Relaxed structures: Ti2Nb2CN3

In Ti2Nb2CN3, one Nb atom in 8 was replaced by Ta, W or Pb. All runs used one cell of 32 atoms, in which the atoms and the lattice relaxed.

Ta substituting for Nb in Ti2Nb2CN3 (I4/mmm), 1 in 8, relaxed in PBEsol (VASP):
{"group": "Fmmm", "cell": {"a": 8.659, "b": 8.664, "c": 17.23}, "sites": [["C", "8d", 0.25, 0, 0.25], ["C", "8h", 0, 0.249, 0.5], ["N", "8c", 0, 0.25, 0.25], ["N", "8g", 0.2481, 0, 0.5], ["N", "8i", 0, 0, 0.1252], ["N", "8i", 0, 0, 0.376], ["N", "16j", 0.25, 0.25, 0.1251], ["Nb", "4a", 0, 0, 0], ["Nb", "8e", 0.25, 0.25, 0], ["Nb", "8f", 0.25, 0.25, 0.25], ["Nb", "8i", 0, 0, 0.2504], ["Ta", "4b", 0, 0, 0.5], ["Ti", "16m", 0, 0.2491, 0.1229], ["Ti", "16n", 0.2473, 0, 0.1276]]}

W substituting for Nb in Ti2Nb2CN3 (I4/mmm), 1 in 8, relaxed in PBEsol (VASP):
{"group": "Fmmm", "cell": {"a": 8.64, "b": 8.656, "c": 17.196}, "sites": [["C", "8c", 0, 0.25, 0.25], ["C", "8g", 0.2479, 0, 0.5], ["N", "8d", 0.25, 0, 0.25], ["N", "8h", 0, 0.2481, 0.5], ["N", "8i", 0, 0, 0.1253], ["N", "8i", 0, 0, 0.3762], ["N", "16j", 0.25, 0.25, 0.1249], ["Nb", "4a", 0, 0, 0], ["Nb", "8e", 0.25, 0.25, 0], ["Nb", "8f", 0.25, 0.25, 0.25], ["Nb", "8i", 0, 0, 0.2501], ["Ti", "16m", 0, 0.2499, 0.1268], ["Ti", "16n", 0.2499, 0, 0.3775], ["W", "4b", 0, 0, 0.5]]}

Pb substituting for Nb in Ti2Nb2CN3 (I4/mmm), 1 in 8, relaxed in PBEsol (VASP):
{"group": "Fmmm", "cell": {"a": 8.736, "b": 8.76, "c": 17.412}, "sites": [["C", "8c", 0, 0.25, 0.25], ["C", "8g", 0.2449, 0, 0.5], ["N", "8d", 0.25, 0, 0.25], ["N", "8h", 0, 0.2389, 0.5], ["N", "8i", 0, 0, 0.1325], ["N", "8i", 0, 0, 0.3773], ["N", "16j", 0.25, 0.25, 0.1253], ["Nb", "4b", 0, 0, 0.5], ["Nb", "8e", 0.25, 0.25, 0], ["Nb", "8f", 0.25, 0.25, 0.25], ["Nb", "8i", 0, 0, 0.254], ["Pb", "4a", 0, 0, 0], ["Ti", "16m", 0, 0.248, 0.3702], ["Ti", "16n", 0.2388, 0, 0.3754]]}
